Relaxed structures: Cd11InHg4Zn8S24

A second In atom was put on Cd sites at different distances from the first, in In-doped Cd3HgZn2S6. All runs used one cell of 48 atoms, in which the atoms and the lattice relaxed.

Cd11InHg4Zn8S24 (P3m1), spin-polarized, relaxed in r2SCAN:
{"group": "P3m1", "cell": {"a": 8.07, "c": 20.099}, "sites": [["Cd", "1a", 0, 0, 0.1765], ["Cd", "1b", "1/3", "2/3", 0.0028], ["Cd", "3d", 0.0001, 0.5001, 0.1768], ["Cd", "3d", 0.336, 0.168, 0.0031], ["Cd", "3d", 0.5015, 0.0029, 0.8282], ["Hg", "1b", "1/3", "2/3", 0.5019], ["Hg", "3d", 0.3332, 0.1666, 0.5012], ["In", "1a", 0, 0, 0.827], ["S", "1a", 0, 0, 0.3026], ["S", "1a", 0, 0, 0.9541], ["S", "1b", "1/3", "2/3", 0.128], ["S", "1b", "1/3", "2/3", 0.6297], ["S", "1c", "2/3", "1/3", 0.4518], ["S", "1c", "2/3", "1/3", 0.7785], ["S", "3d", 0.0001, 0.5, 0.3028], ["S", "3d", 0.0004, 0.5002, 0.9534], ["S", "3d", 0.1668, 0.3336, 0.4518], ["S", "3d", 0.1671, 0.3341, 0.7784], ["S", "3d", 0.3334, 0.1667, 0.6293], ["S", "3d", 0.3335, 0.1668, 0.1283], ["Zn", "1c", "2/3", "1/3", 0.3362], ["Zn", "1c", "2/3", "1/3", 0.6618], ["Zn", "3d", 0.1664, 0.3328, 0.6603], ["Zn", "3d", 0.1666, 0.3332, 0.3362]]}

Cd11InHg4Zn8S24 (P3m1), spin-polarized, relaxed in PBEsol:
{"group": "P3m1", "cell": {"a": 8.011, "c": 19.902}, "sites": [["Cd", "1a", 0, 0, 0.1764], ["Cd", "1b", "1/3", "2/3", 0.0029], ["Cd", "3d", 0, 0.5, 0.1766], ["Cd", "3d", 0.336, 0.168, 0.003], ["Cd", "3d", 0.5017, 0.0033, 0.8285], ["Hg", "1b", "1/3", "2/3", 0.5016], ["Hg", "3d", 0.3332, 0.1666, 0.501], ["In", "1a", 0, 0, 0.8269], ["S", "1a", 0, 0, 0.3026], ["S", "1a", 0, 0, 0.9541], ["S", "1b", "1/3", "2/3", 0.1282], ["S", "1b", "1/3", "2/3", 0.6297], ["S", "1c", "2/3", "1/3", 0.4521], ["S", "1c", "2/3", "1/3", 0.7788], ["S", "3d", 0.0001, 0.5, 0.3028], ["S", "3d", 0.0006, 0.5003, 0.9537], ["S", "3d", 0.1668, 0.3336, 0.4521], ["S", "3d", 0.1675, 0.335, 0.7787], ["S", "3d", 0.3334, 0.1667, 0.1283], ["S", "3d", 0.3334, 0.1667, 0.6292], ["Zn", "1c", "2/3", "1/3", 0.3358], ["Zn", "1c", "2/3", "1/3", 0.6615], ["Zn", "3d", 0.1663, 0.3327, 0.6601], ["Zn", "3d", 0.1666, 0.3332, 0.3358]]}

Cd5InHg2Zn4S12 (Cm), close pair, relaxed in r2SCAN:
{"group": "Cm", "cell": {"a": 13.971, "b": 8.093, "c": 20.194, "beta": 90.12}, "sites": [["Cd", "2a", 0.1664, 0.5, 0.8228], ["Cd", "2a", 0.1664, 0, 0.8228], ["Cd", "2a", 0.4992, 0, 0.9959], ["Cd", "2a", 0.4992, 0.5, 0.9959], ["Cd", "4b", 0.2519, 0.2501, 0.9946], ["Cd", "4b", 0.4153, 0.2499, 0.1711], ["Cd", "4b", 0.4172, 0.25, 0.822], ["Hg", "2a", 0.4999, 0, 0.5002], ["Hg", "2a", 0.4999, 0.5, 0.5002], ["Hg", "4b", 0.2504, 0.25, 0.4992], ["In", "2a", 0.1664, 0, 0.1717], ["In", "2a", 0.1664, 0.5, 0.1718], ["S", "2a", 0.1664, 0.5, 0.6972], ["S", "2a", 0.1664, 0, 0.6972], ["S", "2a", 0.1677, 0.5, 0.0439], ["S", "2a", 0.1677, 0, 0.0437], ["S", "2a", 0.3328, 0, 0.5487], ["S", "2a", 0.3329, 0.5, 0.5486], ["S", "2a", 0.3342, 0.5, 0.2223], ["S", "2a", 0.3342, 0, 0.2223], ["S", "2a", 0.4996, 0.5, 0.8712], ["S", "2a", 0.4996, 0, 0.8712], ["S", "2a", 0.4997, 0, 0.3724], ["S", "2a", 0.4997, 0.5, 0.3723], ["S", "4b", 0.0818, 0.2501, 0.2238], ["S", "4b", 0.0837, 0.25, 0.5487], ["S", "4b", 0.2501, 0.25, 0.3712], ["S", "4b", 0.2505, 0.25, 0.8701], ["S", "4b", 0.4167, 0.25, 0.6966], ["S", "4b", 0.4175, 0.25, 0.0464], ["Zn", "2a", 0.333, 0, 0.6639], ["Zn", "2a", 0.333, 0.5, 0.6639], ["Zn", "2a", 0.3334, 0.5, 0.3402], ["Zn", "2a", 0.3334, 0, 0.3402], ["Zn", "4b", 0.0826, 0.2501, 0.3422], ["Zn", "4b", 0.0835, 0.25, 0.6638]]}

Cd5InHg2Zn4S12 (Cm), close pair, relaxed in PBEsol:
{"group": "Cm", "cell": {"a": 13.873, "b": 8.032, "c": 19.998, "beta": 90.08}, "sites": [["Cd", "2a", 0.1664, 0.5, 0.823], ["Cd", "2a", 0.1664, 0, 0.823], ["Cd", "2a", 0.4988, 0.5, 0.9957], ["Cd", "2a", 0.4988, 0, 0.9958], ["Cd", "4b", 0.2518, 0.25, 0.9947], ["Cd", "4b", 0.4154, 0.25, 0.1708], ["Cd", "4b", 0.4171, 0.25, 0.8221], ["Hg", "2a", 0.4999, 0.5, 0.5004], ["Hg", "2a", 0.4999, 0, 0.5004], ["Hg", "4b", 0.2503, 0.25, 0.4993], ["In", "2a", 0.167, 0.5, 0.1715], ["In", "2a", 0.167, 0, 0.1715], ["S", "2a", 0.1664, 0.5, 0.6973], ["S", "2a", 0.1664, 0, 0.6973], ["S", "2a", 0.1672, 0.5, 0.0434], ["S", "2a", 0.1672, 0, 0.0434], ["S", "2a", 0.3328, 0, 0.5484], ["S", "2a", 0.3328, 0.5, 0.5484], ["S", "2a", 0.335, 0.5, 0.2222], ["S", "2a", 0.335, 0, 0.2222], ["S", "2a", 0.4996, 0.5, 0.871], ["S", "2a", 0.4996, 0, 0.871], ["S", "2a", 0.4998, 0, 0.3726], ["S", "2a", 0.4998, 0.5, 0.3726], ["S", "4b", 0.0815, 0.25, 0.2236], ["S", "4b", 0.0837, 0.25, 0.5485], ["S", "4b", 0.2501, 0.25, 0.3714], ["S", "4b", 0.2504, 0.25, 0.87], ["S", "4b", 0.4167, 0.25, 0.6966], ["S", "4b", 0.4172, 0.25, 0.046], ["Zn", "2a", 0.333, 0, 0.6643], ["Zn", "2a", 0.333, 0.5, 0.6643], ["Zn", "2a", 0.3335, 0.5, 0.3405], ["Zn", "2a", 0.3335, 0, 0.3405], ["Zn", "4b", 0.0827, 0.25, 0.3424], ["Zn", "4b", 0.0836, 0.25, 0.6642]]}

Cd5InHg2Zn4S12 (P3m1), middle pair, relaxed in r2SCAN:
{"group": "P3m1", "cell": {"a": 8.076, "c": 20.204}, "sites": [["Cd", "1a", 0, 0, 0.1779], ["Cd", "3d", 0.3335, 0.1667, 0.0041], ["Cd", "3d", 0.5014, 0.0028, 0.1787], ["Cd", "3d", 0.5024, 0.0049, 0.8262], ["Hg", "1b", "1/3", "2/3", 0.5021], ["Hg", "3d", 0.3323, 0.1662, 0.5009], ["In", "1a", 0, 0, 0.8257], ["In", "1b", "1/3", "2/3", 0.0033], ["S", "1a", 0, 0, 0.3032], ["S", "1a", 0, 0, 0.9525], ["S", "1b", "1/3", "2/3", 0.1306], ["S", "1b", "1/3", "2/3", 0.6297], ["S", "1c", "2/3", "1/3", 0.4526], ["S", "1c", "2/3", "1/3", 0.7761], ["S", "3d", 0.1668, 0.3336, 0.7777], ["S", "3d", 0.167, 0.3341, 0.4519], ["S", "3d", 0.3329, 0.1665, 0.6287], ["S", "3d", 0.3333, 0.1666, 0.1286], ["S", "3d", 0.5003, 0.0005, 0.3038], ["S", "3d", 0.5004, 0.0009, 0.9524], ["Zn", "1c", "2/3", "1/3", 0.3378], ["Zn", "1c", "2/3", "1/3", 0.6599], ["Zn", "3d", 0.1661, 0.3323, 0.6596], ["Zn", "3d", 0.1666, 0.3333, 0.3369]]}

Cd5InHg2Zn4S12 (P3m1), middle pair, relaxed in PBEsol:
{"group": "P3m1", "cell": {"a": 8.019, "c": 20.004}, "sites": [["Cd", "1a", 0, 0, 0.178], ["Cd", "3d", 0.3331, 0.1666, 0.0044], ["Cd", "3d", 0.5013, 0.0026, 0.1784], ["Cd", "3d", 0.5022, 0.0045, 0.8264], ["Hg", "1b", "1/3", "2/3", 0.5018], ["Hg", "3d", 0.3326, 0.1663, 0.5007], ["In", "1a", 0, 0, 0.826], ["In", "1b", "1/3", "2/3", 0.0026], ["S", "1a", 0, 0, 0.3034], ["S", "1a", 0, 0, 0.9536], ["S", "1b", "1/3", "2/3", 0.13], ["S", "1b", "1/3", "2/3", 0.6293], ["S", "1c", "2/3", "1/3", 0.4527], ["S", "1c", "2/3", "1/3", 0.7767], ["S", "3d", 0.167, 0.334, 0.4521], ["S", "3d", 0.1675, 0.335, 0.7778], ["S", "3d", 0.333, 0.1665, 0.1291], ["S", "3d", 0.3331, 0.1666, 0.6286], ["S", "3d", 0.5001, 0.0002, 0.3037], ["S", "3d", 0.5011, 0.0021, 0.9528], ["Zn", "1c", "2/3", "1/3", 0.3371], ["Zn", "1c", "2/3", "1/3", 0.6598], ["Zn", "3d", 0.1662, 0.3325, 0.6593], ["Zn", "3d", 0.1666, 0.3333, 0.3365]]}

Cd5InHg2Zn4S12 (P3m1), far pair, relaxed in r2SCAN:
{"group": "P3m1", "cell": {"a": 8.084, "c": 20.187}, "sites": [["Cd", "1b", "1/3", "2/3", 0.0016], ["Cd", "3d", 0.0033, 0.5016, 0.1782], ["Cd", "3d", 0.3362, 0.1681, 0.001], ["Cd", "3d", 0.5011, 0.0023, 0.8272], ["Hg", "1b", "1/3", "2/3", 0.5022], ["Hg", "3d", 0.3338, 0.1669, 0.5021], ["In", "1a", 0, 0, 0.1761], ["In", "1a", 0, 0, 0.8261], ["S", "1a", 0, 0, 0.3027], ["S", "1a", 0, 0, 0.9536], ["S", "1b", "1/3", "2/3", 0.1273], ["S", "1b", "1/3", "2/3", 0.6298], ["S", "1c", "2/3", "1/3", 0.452], ["S", "1c", "2/3", "1/3", 0.7786], ["S", "3d", 0.0001, 0.5001, 0.3032], ["S", "3d", 0.0011, 0.5006, 0.9527], ["S", "3d", 0.1664, 0.3327, 0.452], ["S", "3d", 0.167, 0.334, 0.7779], ["S", "3d", 0.3335, 0.1667, 0.6295], ["S", "3d", 0.3336, 0.1668, 0.1283], ["Zn", "1c", "2/3", "1/3", 0.3375], ["Zn", "1c", "2/3", "1/3", 0.662], ["Zn", "3d", 0.1666, 0.3332, 0.6602], ["Zn", "3d", 0.1686, 0.3372, 0.3378]]}

Cd5InHg2Zn4S12 (P3m1), far pair, relaxed in PBEsol:
{"group": "P3m1", "cell": {"a": 8.026, "c": 19.988}, "sites": [["Cd", "1b", "1/3", "2/3", 0.0018], ["Cd", "3d", 0.0033, 0.5016, 0.1782], ["Cd", "3d", 0.3364, 0.1682, 0.0009], ["Cd", "3d", 0.5013, 0.0025, 0.8275], ["Hg", "1b", "1/3", "2/3", 0.5018], ["Hg", "3d", 0.3338, 0.1669, 0.502], ["In", "1a", 0, 0, 0.1757], ["In", "1a", 0, 0, 0.8261], ["S", "1a", 0, 0, 0.3032], ["S", "1a", 0, 0, 0.9539], ["S", "1b", "1/3", "2/3", 0.1276], ["S", "1b", "1/3", "2/3", 0.6295], ["S", "1c", "2/3", "1/3", 0.4523], ["S", "1c", "2/3", "1/3", 0.7788], ["S", "3d", 0.0001, 0.5, 0.3034], ["S", "3d", 0.0014, 0.5007, 0.953], ["S", "3d", 0.1664, 0.3327, 0.4524], ["S", "3d", 0.1676, 0.3351, 0.7781], ["S", "3d", 0.3335, 0.1668, 0.6294], ["S", "3d", 0.3353, 0.1677, 0.1281], ["Zn", "1c", "2/3", "1/3", 0.3371], ["Zn", "1c", "2/3", "1/3", 0.6618], ["Zn", "3d", 0.1666, 0.3332, 0.6599], ["Zn", "3d", 0.1684, 0.3368, 0.3373]]}
